Relaxed structures: Sc4AlN5

In Sc4AlN5, every Sc atom was replaced by Ti, Y or In. Each began in the structure of Sc4AlN5, and the atoms and the lattice relaxed within its symmetry.

Ti4AlN5 (R-3m), relaxed in PBE (VASP):
{"group": "R-3m", "cell": {"a": 2.978, "c": 36.728}, "sites": [["Al", "3b", 0, 0, 0.5], ["N", "3a", 0, 0, 0], ["N", "6c", 0, 0, 0.1976], ["N", "6c", 0, 0, 0.4006], ["Ti", "6c", 0, 0, 0.0993], ["Ti", "6c", 0, 0, 0.2989]]}

Y4AlN5 (R-3m), relaxed in PBE (VASP):
{"group": "R-3m", "cell": {"a": 3.38, "c": 40.887}, "sites": [["Al", "3b", 0, 0, 0.5], ["N", "3a", 0, 0, 0], ["N", "6c", 0, 0, 0.1939], ["N", "6c", 0, 0, 0.4034], ["Y", "6c", 0, 0, 0.1052], ["Y", "6c", 0, 0, 0.2983]]}

In4AlN5 (R-3m), relaxed in PBE (VASP):
{"group": "R-3m", "cell": {"a": 3.24, "c": 39.981}, "sites": [["Al", "3b", 0, 0, 0.5], ["In", "6c", 0, 0, 0.1034], ["In", "6c", 0, 0, 0.2989], ["N", "3a", 0, 0, 0], ["N", "6c", 0, 0, 0.1941], ["N", "6c", 0, 0, 0.4023]]}

Ti4AlN5 (R-3m), held on the lattice of Sc4AlN5, relaxed in PBE (VASP):
{"group": "R-3m", "cell": {"a": 3.142, "c": 38.319}, "sites": [["Al", "3b", 0, 0, 0.5], ["N", "3a", 0, 0, 0], ["N", "6c", 0, 0, 0.1981], ["N", "6c", 0, 0, 0.4003], ["Ti", "6c", 0, 0, 0.0985], ["Ti", "6c", 0, 0, 0.2989]]}
